Orthorhombic Sr2Sb2O7 from first principles

Sr2Sb2O7 was modelled from Sr2Ta2O7 (Cmcm) by replacing Ta by Sb.

How was it computed?
The geometry is from r2SCAN (VASP, 520 eV cutoff) under symmetry constraints. Single-point runs followed with the hybrid HSE06 (VASP). Values from PBEsol (GPAW) follow a separate relaxation.

Computing times, on virtual CPUs of a shared Intel Xeon server
Method | k-points | One run
r2SCAN (VASP) | 5×4×5 | not given
r2SCAN (GPAW) | 5×4×5 | 4.6 h on 8 CPUs
PBEsol (GPAW) | 5×4×5 | 32 min on 8 CPUs
SCAN (VASP) | 5×4×5 | not given
mTASK (VASP) | 5×4×5 | not given
HSE06 (VASP) | 3×2×3 | not given
One run is the wall time to compute the 22-atom cell from scratch, at fixed geometry with those k-points, plus any analysis of its bands, orbitals and charges, which differs between methods.

A machine-learned potential finds that this structure, once disturbed, distorts and gains at least 8 meV per atom. Spin-orbit coupling is left out of the properties listed below, though the crystal holds Sb.

Where are the atoms?
The crystal is orthorhombic (Cmcm). Its primitive cell in POSCAR format:
Sr2Sb2O7
1.0
3.9567 0 0
0 0 5.6882
1.9784 -13.7239 0
O Sr Sb
14 4 4
Direct
0 0.5 0
0 0 0
0.4546 0.75 0.0907
0.5454 0.25 0.9093
0.6451 0.75 0.7098
0.3549 0.25 0.2902
0.0971 0.5189 0.8059
0.9029 0.4811 0.1941
0.9029 0.0189 0.1941
0.0971 0.9811 0.8059
0.2043 0.5085 0.5914
0.7957 0.4915 0.4086
0.7957 0.0085 0.4086
0.2043 0.9915 0.5914
0.2845 0.75 0.431
0.7155 0.25 0.569
0.5535 0.75 0.8931
0.4465 0.25 0.1069
0.1564 0.75 0.6872
0.8436 0.25 0.3128
0.9461 0.75 0.1079
0.0539 0.25 0.8921

What is known of its stability?
At 0 K, the machine-learned potential MACE-MPA-0+D3(BJ) finds a vibration that is very soft or unstable.

What does the calculation predict?
Property | Method and value
Band gap (eV) | r2SCAN gives 0.00, HSE06 gives 0.41, PBEsol gives 0.00
Formation energy (eV/atom) | r2SCAN gives −2.278, PBEsol gives −2.095
Volume per atom (Å³) | r2SCAN gives 14.04, PBEsol gives 13.96

It has no band gap in r2SCAN.